Nb2CO (R-3m)

The starting structure is that of CrN (Fm-3m), with Cr replaced by Nb and N replaced by equal parts of C and O in one ordered arrangement.

PBEsol: plane-wave DFT (Quantum ESPRESSO), gave the structure
SevenNet-l3i5: machine-learned potential, relaxed for itself
rSCAN: meta-GGA DFT (VASP), at the PBEsol geometry

Computing times, on virtual CPUs of a shared server
Method | k-points | One run
PBEsol (Quantum ESPRESSO) | 13×13×13 | 1.9 min on 2 CPUs
rSCAN (VASP) | 13×13×13 | not given
SevenNet-l3i5 | n/a | under 1 s on 1 CPU
One run is the wall time to compute the 4-atom cell from scratch, at fixed geometry with those k-points, plus any analysis of its bands, orbitals and charges, which differs between methods.

The density of states is a broadened average over interpolated bands, and can be 20% or more from the value at the Fermi level itself. The formation energy's elemental references include diamond-cubic C. The Fermi velocity is from interpolated bands, which at times puts it 10 to 20% too low. The k-mesh alone can make changes of about 3% in the density of states, so its trend here is hardly resolved.

Trigonal, R-3m (No. 166, hexagonal axes), with a = 3.153 Å, c = 15.630 Å
C 3a (0, 0, 0)
O 3b (0, 0, 1/2)
Nb 6c (0, 0, 0.2621)

At 0 K, SevenNet-l3i5 finds it unstable, with imaginary vibration in a supercell of 16 atoms (down to 125i cm⁻¹).

Formation energy (eV/atom): PBEsol gives −1.268, SevenNet-l3i5 gives −1.031
Volume per atom (Å³): PBEsol gives 11.21, SevenNet-l3i5 gives 11.58
Bulk modulus (GPa): SevenNet-l3i5 gives 153
Density of states at E_F (states/eV per atom): PBEsol gives 0.30, rSCAN gives 0.26
Mean Fermi velocity (10⁵ m/s): PBEsol gives 7.3, rSCAN gives 8.0

It has no band gap in PBEsol, and the states at the Fermi level are mainly Nb d.